Relaxed structures: CrHfCN

In CrHfCN, one Hf atom in 8 was replaced by Ti, W or Pb. All runs used one cell of 32 atoms, in which the atoms and the lattice relaxed.

CrHfCN (P4/mmm), spin-polarized, relaxed in r2SCAN:
{"group": "P4/mmm", "cell": {"a": 3.166, "c": 4.348}, "sites": [["C", "1b", 0, 0, 0.5], ["Cr", "1a", 0, 0, 0], ["Hf", "1d", 0.5, 0.5, 0.5], ["N", "1c", 0.5, 0.5, 0]]}

CrHfCN (P4/mmm), spin-polarized, relaxed in HSE06:
{"group": "P4/mmm", "cell": {"a": 3.165, "c": 4.353}, "sites": [["C", "1b", 0, 0, 0.5], ["Cr", "1a", 0, 0, 0], ["Hf", "1d", 0.5, 0.5, 0.5], ["N", "1c", 0.5, 0.5, 0]]}

Ti substituting for Hf in CrHfCN (P4/mmm), 1 in 8, spin-polarized, relaxed in r2SCAN:
{"group": "I4/mmm", "cell": {"a": 6.294, "c": 17.317}, "sites": [["C", "8f", 0.25, 0.25, 0.25], ["C", "8h", 0.2451, 0.2451, 0.5], ["Cr", "16m", 0.248, 0.248, 0.3759], ["Hf", "2a", 0, 0, 0], ["Hf", "4c", 0, 0.5, 0], ["Hf", "4d", 0, 0.5, 0.25], ["Hf", "4e", 0, 0, 0.25], ["N", "4e", 0, 0, 0.125], ["N", "4e", 0, 0, 0.3784], ["N", "8g", 0, 0.5, 0.1248], ["Ti", "2b", 0, 0, 0.5]]}

Ti substituting for Hf in CrHfCN (P4/mmm), 1 in 8, spin-polarized, relaxed in PBEsol:
{"group": "I4/mmm", "cell": {"a": 6.243, "c": 17.012}, "sites": [["C", "8f", 0.25, 0.25, 0.25], ["C", "8h", 0.2447, 0.2447, 0.5], ["Cr", "16m", 0.2473, 0.2473, 0.376], ["Hf", "2a", 0, 0, 0], ["Hf", "4c", 0, 0.5, 0], ["Hf", "4d", 0, 0.5, 0.25], ["Hf", "4e", 0, 0, 0.2502], ["N", "4e", 0, 0, 0.1252], ["N", "4e", 0, 0, 0.3787], ["N", "8g", 0, 0.5, 0.1248], ["Ti", "2b", 0, 0, 0.5]]}

Ti substituting for Hf in CrHfCN (P4/mmm), 1 in 8, spin-polarized, relaxed in HSE06:
{"group": "I4/mmm", "cell": {"a": 6.288, "c": 17.336}, "sites": [["C", "8f", 0.25, 0.25, 0.25], ["C", "8h", 0.2446, 0.2446, 0.5], ["Cr", "16m", 0.2482, 0.2482, 0.3758], ["Hf", "2a", 0, 0, 0], ["Hf", "4c", 0, 0.5, 0], ["Hf", "4d", 0, 0.5, 0.25], ["Hf", "4e", 0, 0, 0.2501], ["N", "4e", 0, 0, 0.1249], ["N", "4e", 0, 0, 0.3786], ["N", "8g", 0, 0.5, 0.1248], ["Ti", "2b", 0, 0, 0.5]]}

W substituting for Hf in CrHfCN (P4/mmm), 1 in 8, spin-polarized, relaxed in r2SCAN:
{"group": "I-42m", "cell": {"a": 6.314, "c": 17.275}, "sites": [["C", "8i", 0.2436, 0.2436, 0.5], ["C", "8i", 0.25, 0.25, 0.25], ["Cr", "8i", 0.249, 0.249, 0.3746], ["Cr", "8i", 0.2492, 0.2492, 0.6254], ["Hf", "2a", 0, 0, 0], ["Hf", "4c", 0, 0.5, 0], ["Hf", "4d", 0, 0.5, 0.25], ["Hf", "4e", 0, 0, 0.2499], ["N", "4e", 0, 0, 0.1252], ["N", "4e", 0, 0, 0.3799], ["N", "8h", 0, 0.5, 0.1246], ["W", "2b", 0, 0, 0.5]]}

W substituting for Hf in CrHfCN (P4/mmm), 1 in 8, spin-polarized, relaxed in PBEsol:
{"group": "I-42m", "cell": {"a": 6.256, "c": 17.03}, "sites": [["C", "8i", 0.2439, 0.2439, 0.5], ["C", "8i", 0.25, 0.25, 0.75], ["Cr", "8i", 0.2493, 0.2493, 0.3739], ["Cr", "8i", 0.2496, 0.2496, 0.6261], ["Hf", "2a", 0, 0, 0], ["Hf", "4c", 0, 0.5, 0], ["Hf", "4d", 0, 0.5, 0.25], ["Hf", "4e", 0, 0, 0.2507], ["N", "4e", 0, 0, 0.1255], ["N", "4e", 0, 0, 0.3794], ["N", "8h", 0, 0.5, 0.1247], ["W", "2b", 0, 0, 0.5]]}

W substituting for Hf in CrHfCN (P4/mmm), 1 in 8, spin-polarized, relaxed in HSE06:
{"group": "I4/mmm", "cell": {"a": 6.308, "c": 17.304}, "sites": [["C", "8f", 0.25, 0.25, 0.25], ["C", "8h", 0.2431, 0.2431, 0.5], ["Cr", "16m", 0.25, 0.25, 0.3745], ["Hf", "2a", 0, 0, 0], ["Hf", "4c", 0, 0.5, 0], ["Hf", "4d", 0, 0.5, 0.25], ["Hf", "4e", 0, 0, 0.2502], ["N", "4e", 0, 0, 0.1252], ["N", "4e", 0, 0, 0.3805], ["N", "8g", 0, 0.5, 0.1246], ["W", "2b", 0, 0, 0.5]]}

Pb substituting for Hf in CrHfCN (P4/mmm), 1 in 8, spin-polarized, relaxed in r2SCAN:
{"group": "I4/mmm", "cell": {"a": 6.365, "c": 17.507}, "sites": [["C", "8f", 0.25, 0.25, 0.25], ["C", "8h", 0.2437, 0.2437, 0], ["Cr", "16m", 0.2478, 0.2478, 0.1267], ["Hf", "2a", 0, 0, 0], ["Hf", "4c", 0, 0.5, 0], ["Hf", "4d", 0, 0.5, 0.25], ["Hf", "4e", 0, 0, 0.2499], ["N", "4e", 0, 0, 0.1251], ["N", "4e", 0, 0, 0.3713], ["N", "8g", 0, 0.5, 0.125], ["Pb", "2b", 0, 0, 0.5]]}

Pb substituting for Hf in CrHfCN (P4/mmm), 1 in 8, spin-polarized, relaxed in PBEsol:
{"group": "I4/mmm", "cell": {"a": 6.318, "c": 17.221}, "sites": [["C", "8f", 0.25, 0.25, 0.25], ["C", "8h", 0.2434, 0.2434, 0], ["Cr", "16m", 0.2455, 0.2455, 0.1277], ["Hf", "2a", 0, 0, 0], ["Hf", "4c", 0, 0.5, 0], ["Hf", "4d", 0, 0.5, 0.25], ["Hf", "4e", 0, 0, 0.2505], ["N", "4e", 0, 0, 0.1253], ["N", "4e", 0, 0, 0.3722], ["N", "8g", 0, 0.5, 0.1251], ["Pb", "2b", 0, 0, 0.5]]}

Pb substituting for Hf in CrHfCN (P4/mmm), 1 in 8, spin-polarized, relaxed in HSE06:
{"group": "I4/mmm", "cell": {"a": 6.358, "c": 17.515}, "sites": [["C", "8f", 0.25, 0.25, 0.25], ["C", "8h", 0.2446, 0.2446, 0], ["Cr", "16m", 0.2482, 0.2482, 0.1259], ["Hf", "2a", 0, 0, 0], ["Hf", "4c", 0, 0.5, 0], ["Hf", "4d", 0, 0.5, 0.25], ["Hf", "4e", 0, 0, 0.25], ["N", "4e", 0, 0, 0.1251], ["N", "4e", 0, 0, 0.3714], ["N", "8g", 0, 0.5, 0.1249], ["Pb", "2b", 0, 0, 0.5]]}
